Relaxed structures: RuIn3

Shear strain was applied to RuIn3 between [001] and [110]. The strain is the decrease of the right angle between them, in hundredths of a radian. Only the atoms relaxed in the strained cells.

RuIn3 (P42/mnm), relaxed in HISS:
{"group": "P4_2/mnm", "cell": {"a": 6.975, "c": 7.227}, "sites": [["In", "4c", 0, 0.5, 0], ["In", "8j", 0.1548, 0.8452, 0.2632], ["Ru", "4g", 0.1554, 0.1554, 0.5]]}

RuIn3 (P42/mnm), +1.2% shear strain between [001] and [110], relaxed in r2SCAN:
{"group": "C2/m", "cell": {"a": 9.93, "b": 9.93, "c": 7.299, "beta": 90.69}, "sites": [["In", "4e", 0.25, 0.25, 0], ["In", "4f", 0.25, 0.25, 0.5], ["In", "4i", 0.1551, 0.5, 0.7634], ["In", "4i", 0.1553, 0.5, 0.2362], ["In", "8j", 0.0008, 0.1552, 0.7364], ["Ru", "4g", 0, 0.344, 0], ["Ru", "4i", 0.156, 0, 0.499]]}

RuIn3 (P42/mnm), +1.2% shear strain between [001] and [110], relaxed in PBEsol:
{"group": "C2/m", "cell": {"a": 9.875, "b": 9.874, "c": 7.236, "beta": 90.69}, "sites": [["In", "4e", 0.25, 0.25, 0], ["In", "4f", 0.25, 0.25, 0.5], ["In", "4i", 0.1562, 0.5, 0.7626], ["In", "4i", 0.1563, 0.5, 0.2373], ["In", "8j", 0.0009, 0.1563, 0.7373], ["Ru", "4g", 0, 0.3461, 0], ["Ru", "4i", 0.1539, 0, 0.499]]}

RuIn3 (P42/mnm), +1.2% shear strain between [001] and [110], relaxed in HISS:
{"group": "C2/m", "cell": {"a": 9.864, "b": 9.864, "c": 7.227, "beta": 90.69}, "sites": [["In", "4e", 0.25, 0.25, 0], ["In", "4f", 0.25, 0.25, 0.5], ["In", "4i", 0.1546, 0.5, 0.763], ["In", "4i", 0.155, 0.5, 0.2365], ["In", "8j", 0.0007, 0.1548, 0.7368], ["Ru", "4g", 0, 0.3445, 0], ["Ru", "4i", 0.1554, 0, 0.4991]]}

RuIn3 (P42/mnm), +2.4% shear strain between [001] and [110], relaxed in r2SCAN:
{"group": "C2/m", "cell": {"a": 9.931, "b": 9.93, "c": 7.299, "beta": 91.38}, "sites": [["In", "4e", 0.25, 0.25, 0], ["In", "4f", 0.25, 0.25, 0.5], ["In", "4i", 0.1549, 0, 0.2632], ["In", "4i", 0.1555, 0, 0.7361], ["In", "8j", 0.0017, 0.3448, 0.2364], ["Ru", "4h", 0, 0.1561, 0.5], ["Ru", "4i", 0.156, 0.5, 0.9979]]}

RuIn3 (P42/mnm), +2.4% shear strain between [001] and [110], relaxed in PBEsol:
{"group": "C2/m", "cell": {"a": 9.875, "b": 9.874, "c": 7.237, "beta": 91.38}, "sites": [["In", "4e", 0.25, 0.25, 0], ["In", "4f", 0.25, 0.25, 0.5], ["In", "4i", 0.1562, 0, 0.2625], ["In", "4i", 0.1564, 0, 0.7372], ["In", "8j", 0.0018, 0.3437, 0.2374], ["Ru", "4h", 0, 0.154, 0.5], ["Ru", "4i", 0.1539, 0.5, 0.998]]}

RuIn3 (P42/mnm), +2.4% shear strain between [001] and [110], relaxed in HISS:
{"group": "C2/m", "cell": {"a": 9.865, "b": 9.864, "c": 7.227, "beta": 91.38}, "sites": [["In", "4e", 0.25, 0.25, 0], ["In", "4f", 0.25, 0.25, 0.5], ["In", "4i", 0.1544, 0, 0.2627], ["In", "4i", 0.1553, 0, 0.7363], ["In", "8j", 0.0015, 0.3452, 0.2368], ["Ru", "4h", 0, 0.1555, 0.5], ["Ru", "4i", 0.1554, 0.5, 0.9982]]}

RuIn3 (P42/mnm), +3.6% shear strain between [001] and [110], relaxed in r2SCAN:
{"group": "C2/m", "cell": {"a": 9.932, "b": 9.93, "c": 7.3, "beta": 92.06}, "sites": [["In", "4e", 0.25, 0.25, 0], ["In", "4f", 0.25, 0.25, 0.5], ["In", "4i", 0.1548, 0, 0.2631], ["In", "4i", 0.1556, 0, 0.7359], ["In", "8j", 0.0025, 0.3448, 0.2365], ["Ru", "4h", 0, 0.1561, 0.5], ["Ru", "4i", 0.1559, 0.5, 0.9969]]}

RuIn3 (P42/mnm), +3.6% shear strain between [001] and [110], relaxed in PBEsol:
{"group": "C2/m", "cell": {"a": 9.876, "b": 9.874, "c": 7.238, "beta": 92.06}, "sites": [["In", "4e", 0.25, 0.25, 0], ["In", "4f", 0.25, 0.25, 0.5], ["In", "4i", 0.1561, 0, 0.2624], ["In", "4i", 0.1565, 0, 0.7372], ["In", "8j", 0.0027, 0.3437, 0.2374], ["Ru", "4h", 0, 0.154, 0.5], ["Ru", "4i", 0.1538, 0.5, 0.9969]]}

RuIn3 (P42/mnm), +3.6% shear strain between [001] and [110], relaxed in HISS:
{"group": "C2/m", "cell": {"a": 9.865, "b": 9.864, "c": 7.228, "beta": 92.06}, "sites": [["In", "4e", 0.25, 0.25, 0], ["In", "4f", 0.25, 0.25, 0.5], ["In", "4i", 0.1541, 0, 0.2625], ["In", "4i", 0.1555, 0, 0.736], ["In", "8j", 0.0022, 0.3452, 0.2368], ["Ru", "4h", 0, 0.1556, 0.5], ["Ru", "4i", 0.1554, 0.5, 0.9972]]}
